Relaxed structures: ScAlN2

Hydrostatic pressure was applied to ScAlN2. The atoms and the lattice relaxed at each pressure.

ScAlN2 (P4/mmm), relaxed in vdW-DF3-opt1 (Quantum ESPRESSO):
{"group": "P4/mmm", "cell": {"a": 3.041, "c": 4.319}, "sites": [["Al", "1b", 0, 0, 0.5], ["N", "1a", 0, 0, 0], ["N", "1d", 0.5, 0.5, 0.5], ["Sc", "1c", 0.5, 0.5, 0]]}

ScAlN2 (P4/mmm), relaxed in sX-LDA (VASP):
{"group": "P4/mmm", "cell": {"a": 3.015, "c": 4.267}, "sites": [["Al", "1b", 0, 0, 0.5], ["N", "1a", 0, 0, 0], ["N", "1d", 0.5, 0.5, 0.5], ["Sc", "1c", 0.5, 0.5, 0]]}

ScAlN2 (P4/mmm), at 1.5 GPa, relaxed in HSE06 (VASP):
{"group": "P4/mmm", "cell": {"a": 3.037, "c": 4.303}, "sites": [["Al", "1b", 0, 0, 0.5], ["N", "1a", 0, 0, 0], ["N", "1d", 0.5, 0.5, 0.5], ["Sc", "1c", 0.5, 0.5, 0]]}

ScAlN2 (P4/mmm), at 1.5 GPa, relaxed in PBEsol (VASP):
{"group": "P4/mmm", "cell": {"a": 3.03, "c": 4.305}, "sites": [["Al", "1b", 0, 0, 0.5], ["N", "1a", 0, 0, 0], ["N", "1d", 0.5, 0.5, 0.5], ["Sc", "1c", 0.5, 0.5, 0]]}

ScAlN2 (P4/mmm), at 1.5 GPa, relaxed in r2SCAN (VASP):
{"group": "P4/mmm", "cell": {"a": 3.043, "c": 4.315}, "sites": [["Al", "1b", 0, 0, 0.5], ["N", "1a", 0, 0, 0], ["N", "1d", 0.5, 0.5, 0.5], ["Sc", "1c", 0.5, 0.5, 0]]}

ScAlN2 (P4/mmm), at 1.5 GPa, relaxed in LDA (GPAW):
{"group": "P4/mmm", "cell": {"a": 3.002, "c": 4.262}, "sites": [["Al", "1b", 0, 0, 0.5], ["N", "1a", 0, 0, 0], ["N", "1d", 0.5, 0.5, 0.5], ["Sc", "1c", 0.5, 0.5, 0]]}

ScAlN2 (P4/mmm), at 1.5 GPa, relaxed in vdW-DF3-opt1 (Quantum ESPRESSO):
{"group": "P4/mmm", "cell": {"a": 3.034, "c": 4.309}, "sites": [["Al", "1b", 0, 0, 0.5], ["N", "1a", 0, 0, 0], ["N", "1d", 0.5, 0.5, 0.5], ["Sc", "1c", 0.5, 0.5, 0]]}

ScAlN2 (P4/mmm), at 1.5 GPa, relaxed in SCAN (VASP):
{"group": "P4/mmm", "cell": {"a": 3.04, "c": 4.312}, "sites": [["Al", "1b", 0, 0, 0.5], ["N", "1a", 0, 0, 0], ["N", "1d", 0.5, 0.5, 0.5], ["Sc", "1c", 0.5, 0.5, 0]]}

ScAlN2 (P4/mmm), at 1.5 GPa, relaxed in sX-LDA (VASP):
{"group": "P4/mmm", "cell": {"a": 3.01, "c": 4.259}, "sites": [["Al", "1b", 0, 0, 0.5], ["N", "1a", 0, 0, 0], ["N", "1d", 0.5, 0.5, 0.5], ["Sc", "1c", 0.5, 0.5, 0]]}

ScAlN2 (P4/mmm), at 3 GPa, relaxed in HSE06 (VASP):
{"group": "P4/mmm", "cell": {"a": 3.031, "c": 4.294}, "sites": [["Al", "1b", 0, 0, 0.5], ["N", "1a", 0, 0, 0], ["N", "1d", 0.5, 0.5, 0.5], ["Sc", "1c", 0.5, 0.5, 0]]}

ScAlN2 (P4/mmm), at 3 GPa, relaxed in PBEsol (VASP):
{"group": "P4/mmm", "cell": {"a": 3.024, "c": 4.296}, "sites": [["Al", "1b", 0, 0, 0.5], ["N", "1a", 0, 0, 0], ["N", "1d", 0.5, 0.5, 0.5], ["Sc", "1c", 0.5, 0.5, 0]]}

ScAlN2 (P4/mmm), at 3 GPa, relaxed in r2SCAN (VASP):
{"group": "P4/mmm", "cell": {"a": 3.037, "c": 4.306}, "sites": [["Al", "1b", 0, 0, 0.5], ["N", "1a", 0, 0, 0], ["N", "1d", 0.5, 0.5, 0.5], ["Sc", "1c", 0.5, 0.5, 0]]}

ScAlN2 (P4/mmm), at 3 GPa, relaxed in LDA (GPAW):
{"group": "P4/mmm", "cell": {"a": 2.996, "c": 4.254}, "sites": [["Al", "1b", 0, 0, 0.5], ["N", "1a", 0, 0, 0], ["N", "1d", 0.5, 0.5, 0.5], ["Sc", "1c", 0.5, 0.5, 0]]}

ScAlN2 (P4/mmm), at 3 GPa, relaxed in vdW-DF3-opt1 (Quantum ESPRESSO):
{"group": "P4/mmm", "cell": {"a": 3.028, "c": 4.299}, "sites": [["Al", "1b", 0, 0, 0.5], ["N", "1a", 0, 0, 0], ["N", "1d", 0.5, 0.5, 0.5], ["Sc", "1c", 0.5, 0.5, 0]]}

ScAlN2 (P4/mmm), at 3 GPa, relaxed in SCAN (VASP):
{"group": "P4/mmm", "cell": {"a": 3.034, "c": 4.304}, "sites": [["Al", "1b", 0, 0, 0.5], ["N", "1a", 0, 0, 0], ["N", "1d", 0.5, 0.5, 0.5], ["Sc", "1c", 0.5, 0.5, 0]]}

ScAlN2 (P4/mmm), at 3 GPa, relaxed in sX-LDA (VASP):
{"group": "P4/mmm", "cell": {"a": 3.004, "c": 4.251}, "sites": [["Al", "1b", 0, 0, 0.5], ["N", "1a", 0, 0, 0], ["N", "1d", 0.5, 0.5, 0.5], ["Sc", "1c", 0.5, 0.5, 0]]}

ScAlN2 (P4/mmm), at 4.5 GPa, relaxed in HSE06 (VASP):
{"group": "P4/mmm", "cell": {"a": 3.025, "c": 4.286}, "sites": [["Al", "1b", 0, 0, 0.5], ["N", "1a", 0, 0, 0], ["N", "1d", 0.5, 0.5, 0.5], ["Sc", "1c", 0.5, 0.5, 0]]}

ScAlN2 (P4/mmm), at 4.5 GPa, relaxed in PBEsol (VASP):
{"group": "P4/mmm", "cell": {"a": 3.018, "c": 4.287}, "sites": [["Al", "1b", 0, 0, 0.5], ["N", "1a", 0, 0, 0], ["N", "1d", 0.5, 0.5, 0.5], ["Sc", "1c", 0.5, 0.5, 0]]}

ScAlN2 (P4/mmm), at 4.5 GPa, relaxed in r2SCAN (VASP):
{"group": "P4/mmm", "cell": {"a": 3.031, "c": 4.297}, "sites": [["Al", "1b", 0, 0, 0.5], ["N", "1a", 0, 0, 0], ["N", "1d", 0.5, 0.5, 0.5], ["Sc", "1c", 0.5, 0.5, 0]]}

ScAlN2 (P4/mmm), at 4.5 GPa, relaxed in LDA (GPAW):
{"group": "P4/mmm", "cell": {"a": 2.99, "c": 4.245}, "sites": [["Al", "1b", 0, 0, 0.5], ["N", "1a", 0, 0, 0], ["N", "1d", 0.5, 0.5, 0.5], ["Sc", "1c", 0.5, 0.5, 0]]}

ScAlN2 (P4/mmm), at 4.5 GPa, relaxed in vdW-DF3-opt1 (Quantum ESPRESSO):
{"group": "P4/mmm", "cell": {"a": 3.022, "c": 4.29}, "sites": [["Al", "1b", 0, 0, 0.5], ["N", "1a", 0, 0, 0], ["N", "1d", 0.5, 0.5, 0.5], ["Sc", "1c", 0.5, 0.5, 0]]}

ScAlN2 (P4/mmm), at 4.5 GPa, relaxed in SCAN (VASP):
{"group": "P4/mmm", "cell": {"a": 3.028, "c": 4.295}, "sites": [["Al", "1b", 0, 0, 0.5], ["N", "1a", 0, 0, 0], ["N", "1d", 0.5, 0.5, 0.5], ["Sc", "1c", 0.5, 0.5, 0]]}

ScAlN2 (P4/mmm), at 4.5 GPa, relaxed in sX-LDA (VASP):
{"group": "P4/mmm", "cell": {"a": 2.999, "c": 4.243}, "sites": [["Al", "1b", 0, 0, 0.5], ["N", "1a", 0, 0, 0], ["N", "1d", 0.5, 0.5, 0.5], ["Sc", "1c", 0.5, 0.5, 0]]}

ScAlN2 (P4/mmm), at 6 GPa, relaxed in HSE06 (VASP):
{"group": "P4/mmm", "cell": {"a": 3.019, "c": 4.277}, "sites": [["Al", "1b", 0, 0, 0.5], ["N", "1a", 0, 0, 0], ["N", "1d", 0.5, 0.5, 0.5], ["Sc", "1c", 0.5, 0.5, 0]]}

ScAlN2 (P4/mmm), at 6 GPa, relaxed in PBEsol (VASP):
{"group": "P4/mmm", "cell": {"a": 3.012, "c": 4.278}, "sites": [["Al", "1b", 0, 0, 0.5], ["N", "1a", 0, 0, 0], ["N", "1d", 0.5, 0.5, 0.5], ["Sc", "1c", 0.5, 0.5, 0]]}

ScAlN2 (P4/mmm), at 6 GPa, relaxed in LDA (GPAW):
{"group": "P4/mmm", "cell": {"a": 2.984, "c": 4.237}, "sites": [["Al", "1b", 0, 0, 0.5], ["N", "1a", 0, 0, 0], ["N", "1d", 0.5, 0.5, 0.5], ["Sc", "1c", 0.5, 0.5, 0]]}

ScAlN2 (P4/mmm), at 6 GPa, relaxed in vdW-DF3-opt1 (Quantum ESPRESSO):
{"group": "P4/mmm", "cell": {"a": 3.016, "c": 4.281}, "sites": [["Al", "1b", 0, 0, 0.5], ["N", "1a", 0, 0, 0], ["N", "1d", 0.5, 0.5, 0.5], ["Sc", "1c", 0.5, 0.5, 0]]}

ScAlN2 (P4/mmm), at 6 GPa, relaxed in SCAN (VASP):
{"group": "P4/mmm", "cell": {"a": 3.022, "c": 4.286}, "sites": [["Al", "1b", 0, 0, 0.5], ["N", "1a", 0, 0, 0], ["N", "1d", 0.5, 0.5, 0.5], ["Sc", "1c", 0.5, 0.5, 0]]}

ScAlN2 (P4/mmm), at 6 GPa, relaxed in sX-LDA (VASP):
{"group": "P4/mmm", "cell": {"a": 2.993, "c": 4.235}, "sites": [["Al", "1b", 0, 0, 0.5], ["N", "1a", 0, 0, 0], ["N", "1d", 0.5, 0.5, 0.5], ["Sc", "1c", 0.5, 0.5, 0]]}
